Relaxed structures: LiNbO3

The Li and Nb atoms of LiNbO3 were arranged in different patterns on the sites that they share. All patterns used one cell of 20 atoms with 8 of these sites, and the atoms and the lattice relaxed.

LiNbO3 (R3), R3 order with 71% unlike pairs, relaxed in PBEsol (VASP):
{"group": "R3", "cell": {"a": 5.328, "c": 14.771}, "sites": [["Li", "3a", 0, 0, 0.218], ["Li", "3a", 0, 0, 0.5704], ["Nb", "3a", 0, 0, 0.7981], ["Nb", "3a", 0, 0, 0.9905], ["O", "9b", 0.0563, 0.6667, 0.5611], ["O", "9b", 0.071, 0.3334, 0.7278]]}

LiNbO3 (R-3), R3 order with 57% unlike pairs, relaxed in PBEsol (VASP):
{"group": "R-3", "cell": {"a": 5.345, "c": 35.152}, "sites": [["Li", "6c", 0, 0, 0.1088], ["Li", "6c", 0, 0, 0.22], ["Nb", "6c", 0, 0, 0.3239], ["Nb", "6c", 0, 0, 0.4175], ["O", "18f", 0.0008, 0.3101, 0.5613], ["O", "18f", 0.0237, 0.4358, 0.0331]]}

LiNbO3 (R3), R3 order with 43% unlike pairs, unstable to distortion according to a learned potential, relaxed in PBEsol (VASP):
{"group": "R3", "cell": {"a": 5.21, "c": 28.989}, "sites": [["Li", "3a", 0, 0, 0.2661], ["Li", "3a", 0, 0, 0.5062], ["Li", "3a", 0, 0, 0.604], ["Li", "3a", 0, 0, 0.8827], ["Nb", "3a", 0, 0, 0.1643], ["Nb", "3a", 0, 0, 0.3969], ["Nb", "3a", 0, 0, 0.7497], ["Nb", "3a", 0, 0, 0.9834], ["O", "9b", 0.0025, 0.6926, 0.1929], ["O", "9b", 0.0045, 0.3098, 0.9546], ["O", "9b", 0.0113, 0.3612, 0.1108], ["O", "9b", 0.0201, 0.6765, 0.3718]]}
